Relaxed structures: PdS2

Films of PdS2 were cut with (010) or (100) faces. Each has the bulk's composition, and bare surfaces. The in-plane lattice was held at the bulk's, and all atoms relaxed.

The (100) surface of PdS2 (Pbca), 8.3 Å film, relaxed in LDA (VASP):
18
Lattice="5.5286 0 0 0 6.9779 0 0 0 19.6918" pbc="T T F"
S 0.838 2.194 6.645
S 1.926 5.683 6.645
S 4.976 3.354 7.568
S 3.317 6.842 7.568
Pd 2.874 2.222 7.702
Pd 5.419 5.711 7.702
S 0.577 0.465 9.123
S 2.188 3.954 9.123
Pd 2.764 0 9.846
Pd 0 3.489 9.846
S 3.341 3.024 10.569
S 4.952 6.513 10.569
Pd 0.11 1.267 11.99
Pd 2.655 4.756 11.99
S 2.211 0.135 12.124
S 0.553 3.624 12.124
S 3.602 1.295 13.047
S 4.691 4.784 13.047
